Relaxed structures: WMoS2Se2

A uniaxial stress strained WMoS2Se2 along [1-100]. Positive strain is tensile. Indices refer to the conventional cell of the ordered crystal (P-6m2). The atoms and the rest of the lattice relaxed, so that the only stress is the imposed one.

WMoS2Se2 (P-6m2), -1% uniaxial strain along [1-100], relaxed in PBE+D3(BJ) (GPAW):
{"group": "Amm2", "cell": {"a": 12.417, "b": 3.219, "c": 5.509}, "sites": [["Mo", "2b", 0.5, 0, 0.3331], ["S", "4c", 0.3752, 0, 0.999], ["Se", "4c", 0.1381, 0, 0.3344], ["W", "2a", 0, 0, 0.0001]]}

WMoS2Se2 (P-6m2), -0.5% uniaxial strain along [1-100], relaxed in PBE+D3(BJ) (GPAW):
{"group": "Amm2", "cell": {"a": 12.408, "b": 3.216, "c": 5.536}, "sites": [["Mo", "2b", 0.5, 0, 0.3332], ["S", "4c", 0.3753, 0, 0.9995], ["Se", "4c", 0.138, 0, 0.3339], ["W", "2a", 0, 0, 0.0001]]}

WMoS2Se2 (P-6m2), +0.5% uniaxial strain along [1-100], relaxed in PBE+D3(BJ) (GPAW):
{"group": "Amm2", "cell": {"a": 12.39, "b": 3.209, "c": 5.592}, "sites": [["Mo", "2b", 0.5, 0, 0.6665], ["S", "4c", 0.3754, 0, 0.9995], ["Se", "4c", 0.1378, 0, 0.6672], ["W", "2a", 0, 0, 0.0001]]}

WMoS2Se2 (P-6m2), +1% uniaxial strain along [1-100], relaxed in PBE+D3(BJ) (GPAW):
{"group": "Amm2", "cell": {"a": 12.381, "b": 3.206, "c": 5.62}, "sites": [["Mo", "2b", 0.5, 0, 0.6664], ["S", "4c", 0.3755, 0, 0.9991], ["Se", "4c", 0.1377, 0, 0.6677], ["W", "2a", 0, 0, 0.0002]]}

WMoS2Se2 (P-6m2), +1% uniaxial strain along [1-100], other dimensions held, relaxed in PBE+D3(BJ) (GPAW):
{"group": "Amm2", "cell": {"a": 12.399, "b": 3.213, "c": 5.62}, "sites": [["Mo", "2b", 0.5, 0, 0.6664], ["S", "4c", 0.3757, 0, 0.9992], ["Se", "4c", 0.1375, 0, 0.6675], ["W", "2a", 0, 0, 0.0001]]}
